Relaxed structures: CaRhGeSi2

Films of CaRhGeSi2 with (100) faces were cut to different thicknesses. Each has the bulk's composition, and bare surfaces. Indices refer to the conventional cell of the ordered crystal (I4mm). The in-plane lattice was held at the bulk's, and all atoms relaxed.

The (100) surface of CaRhGeSi2 (I4mm), 4.2 Å film, relaxed in r2SCAN (VASP):
10
Lattice="4.1813 0 0 0 10.192 0 0 0 15.083" pbc="T T F"
Rh 2.091 1.558 6.473
Si 0 7.633 6.478
Ge 2.091 9.197 6.45
Si 0 2.659 6.581
Ca 2.091 5.174 6.616
Ca 0 0.078 8.467
Si 2.091 7.755 8.502
Si 2.091 2.537 8.605
Ge 0 4.101 8.633
Rh 0 6.654 8.61

The (100) surface of CaRhGeSi2 (I4mm), 4.2 Å film, relaxed in PBEsol (VASP):
10
Lattice="4.1659 0 0 0 10.1218 0 0 0 15.083" pbc="T T F"
Ge 2.083 9.152 6.434
Rh 2.083 1.546 6.493
Si 0 7.581 6.46
Si 0 2.634 6.592
Ca 2.083 5.128 6.641
Ca 0 0.067 8.442
Si 2.083 7.695 8.491
Si 2.083 2.52 8.623
Ge 0 4.092 8.649
Rh 0 6.607 8.59

The (100) surface of CaRhGeSi2 (I4mm), 6.2 Å film, relaxed in r2SCAN (VASP):
15
Lattice="4.1813 0 0 0 10.192 0 0 0 17.166" pbc="T T F"
Rh 2.091 1.551 6.542
Si 0 7.705 6.477
Ge 2.091 9.219 6.468
Si 0 2.584 6.573
Ca 2.091 5.111 6.583
Ca 0 0.021 8.583
Si 2.091 2.586 8.583
Ge 0 4.154 8.583
Rh 0 6.643 8.583
Si 2.091 7.825 8.583
Rh 2.091 1.551 10.624
Si 0 2.584 10.593
Ca 2.091 5.111 10.583
Si 0 7.705 10.689
Ge 2.091 9.219 10.698

The (100) surface of CaRhGeSi2 (I4mm), 6.2 Å film, relaxed in PBEsol (VASP):
15
Lattice="4.1659 0 0 0 10.1218 0 0 0 17.166" pbc="T T F"
Rh 2.083 1.536 6.539
Si 0 7.653 6.485
Ge 2.083 9.171 6.468
Si 0 2.56 6.575
Ca 2.083 5.072 6.613
Ca 0 0.016 8.583
Si 2.083 2.564 8.583
Ge 0 4.131 8.583
Rh 0 6.592 8.583
Si 2.083 7.771 8.583
Rh 2.083 1.536 10.627
Si 0 2.56 10.591
Ca 2.083 5.072 10.553
Si 0 7.653 10.681
Ge 2.083 9.171 10.698

The (100) surface of CaRhGeSi2 (I4mm), 8.3 Å film, relaxed in r2SCAN (VASP):
20
Lattice="4.1813 0 0 0 10.192 0 0 0 19.2491" pbc="T T F"
Ge 2.091 9.289 6.394
Si 0 7.808 6.505
Rh 2.091 1.564 6.605
Si 0 2.634 6.6
Ca 2.091 4.992 6.649
Rh 0 6.6 8.499
Si 2.091 7.729 8.479
Ca 0 0.031 8.564
Si 2.091 2.565 8.659
Ge 0 4.134 8.72
Ge 2.091 9.23 10.529
Si 0 7.661 10.59
Rh 2.091 1.504 10.75
Ca 2.091 5.128 10.685
Si 0 2.633 10.77
Rh 0 6.66 12.644
Si 2.091 7.73 12.649
Ca 0 10.088 12.6
Si 2.091 2.712 12.744
Ge 0 4.193 12.855

The (100) surface of CaRhGeSi2 (I4mm), 8.3 Å film, relaxed in PBEsol (VASP):
20
Lattice="4.1659 0 0 0 10.1218 0 0 0 19.2491" pbc="T T F"
Ge 2.083 9.246 6.392
Si 0 7.764 6.508
Rh 2.083 1.559 6.608
Si 0 2.6 6.639
Ca 2.083 4.952 6.693
Rh 0 6.548 8.494
Si 2.083 7.669 8.471
Ca 0 0.023 8.575
Si 2.083 2.547 8.672
Ge 0 4.112 8.733
Ge 2.083 9.172 10.516
Si 0 7.608 10.577
Ca 2.083 5.084 10.674
Rh 2.083 1.487 10.756
Si 0 2.608 10.778
Rh 0 6.62 12.641
Si 2.083 7.661 12.61
Ca 0 10.013 12.556
Si 2.083 2.703 12.741
Ge 0 4.186 12.857
